Computed properties of NbW2Ge3Si3 (I4mm)

This crystal was built from VW2Ge3Si3 (I4mm; itself made from WSi2 by substitution) by replacing V by Nb.

Structure relaxed by r2SCAN in the program VASP. Relaxed separately: PBEsol (Quantum ESPRESSO), the machine-learned potential PET-OMat-S and optB88-vdW (VASP).

Computing times, on virtual CPUs of a shared Intel Xeon server
Method | k-points | One run
r2SCAN (VASP) | 9×9×9 | not given
PBEsol (Quantum ESPRESSO) | 9×9×9 | 3.1 min on 8 CPUs
optB88-vdW (VASP) | 9×9×9 | not given
MS2 (VASP) | 9×9×9 | not given
PET-OMat-S | n/a | under 1 s on 1 CPU
One run is the wall time to compute the 9-atom cell from scratch, at fixed geometry with those k-points, plus any analysis of its bands, orbitals and charges, which differs between methods.

The density of states is a broadened average over interpolated bands, and can be 20% or more from the value at the Fermi level itself.

The crystal is tetragonal (I4mm). Its primitive cell in JSON:
{"lattice_angstrom": [[0.0, -3.2849, 0.0], [-3.2849, 0.0, 0.0], [1.6425, -1.6425, -12.1759]], "species": ["Si", "Si", "Si", "Nb", "Ge", "Ge", "Ge", "W", "W"], "fractional": [[0.8866, 0.1134, 0.2269], [0.7813, 0.2187, 0.4374], [0.1112, 0.8888, 0.7776], [0.6664, 0.3336, 0.6672], [0.2237, 0.7763, 0.5526], [0.5546, 0.4454, 0.8908], [0.4438, 0.5562, 0.1124], [0.998, 0.002, 0.004], [0.3345, 0.6655, 0.331]]}

Property | r2SCAN | PBEsol | PET-OMat-S | optB88-vdW
Formation energy (eV/atom) | −0.151 | −0.298 | −0.178 | −0.081
Volume per atom (Å³) | 14.60 | 14.43 | 14.89 | 15.15
Bulk modulus (GPa) | n/a | n/a | 173 | n/a
Density of states at E_F (states/eV per atom) | 0.23 | 0.25 | n/a | 0.27

It has no band gap in r2SCAN, and the states at the Fermi level are mainly W d and Nb d.

At 0 K, PET-OMat-S finds no imaginary vibration in a supercell of 36 atoms.